Mn2CdHgS3Se (Pm)

Mn2CdHgS3Se was modelled from Cd3HgS3Se (Pm; itself made from CdS by substitution) by replacing 66.7% of the Cd by Zn in an ordered pattern, then replacing Zn by Mn.

The geometry is from HSE06 (our DFT code, 420 eV cutoff) under symmetry constraints. Values from r2SCAN (our DFT code) follow a separate relaxation.

Computing times, on virtual CPUs of a shared AMD EPYC server
Method | k-points | One run
HSE06 (our DFT code) | 3×4×3 | 2.1 min on 2 CPUs
r2SCAN (our DFT code) | 4×6×4 | 2.5 min on 1 CPU
r2SCAN (our DFT code, second run) | 4×6×4 | 1.9 min on 1 CPU
SCAN0 (VASP) | 2×4×2 | not given
PBEsol+DMFT (w2dynamics) | 8×6×6 | not given
One run is the wall time to compute the 8-atom cell from scratch, at fixed geometry with those k-points, plus any analysis of its bands, orbitals and charges, which differs between methods. Semilocal runs correct the energies, forces and stresses of HSE06 (our DFT code) for a coarse k-mesh, and a single run's time leaves them out. DMFT's k-points and times are for primitive cells, which can have fewer atoms, and one run covers its bands and all the iterations of its loop.

Spin-orbit coupling is left out of the properties listed below, though the crystal holds Hg. The formation energy's elemental references include antiferromagnetic fcc Mn and the S8 molecule. The HSE06 k-mesh is coarse, which can put its gap about 0.05 eV off. Bulk Mn2CdHgS3Se was computed with parallel spins. At its relaxed geometry under PBEsol, the lower of two antiparallel starts ends about 180 meV per magnetic atom lower, so the moment, gap and stability given are not the ground state's.

data_Mn2CdHgS3Se
_symmetry_space_group_name_H-M 'Pm'
_symmetry_Int_Tables_number 6
_cell_length_a 6.737
_cell_length_b 4.146
_cell_length_c 7.145
_cell_angle_alpha 90
_cell_angle_beta 90.07
_cell_angle_gamma 90
loop_
_atom_site_label
_atom_site_fract_x
_atom_site_fract_y
_atom_site_fract_z
S1 0.6291 0.5 0.1611
S2 0.1142 0 0.3217
S3 0.6124 0 0.6697
Se1 0.1366 0.5 0.8464
Mn1 0.5192 0.5 0.8329
Mn2 0.9924 0.5 0.1782
Cd1 0.4944 0 0.3286
Hg1 0.9938 0 0.6613

At 0 K, HSE06 finds no imaginary vibration at the zone centre.

Property | Method and value
Band gap (eV) | HSE06 gives 1.36, r2SCAN gives 0.63
Formation energy (eV/atom) | HSE06 gives −0.833, r2SCAN gives −0.790
Spin moment per atom (μB) | HSE06 gives 1.25, r2SCAN gives 1.25
Volume per atom (Å³) | HSE06 gives 24.95, r2SCAN gives 24.62

SCAN0 typically makes a semiconductor's gap 0.7 eV too wide. The hybrid SCAN0 in the program VASP disagrees on the band gap, giving 2.19 eV. PBEsol in our DFT code disagrees on the formation energy, giving −0.388 eV/atom. Dynamical mean-field theory (PBEsol+DMFT in w2dynamics; U = 6 eV and J = 0.76 eV on Mn d; a static U of 3 eV on S p and 3 eV on Se p) describes the paramagnet at 600 K. Such results depend on U and J, and a gap is typically 0.6 eV off. The paramagnet is an insulator, whose gap is set by a wide band with few states. It has a gap of about 1.4 eV and unscreened d moments of up to 4.8 μB.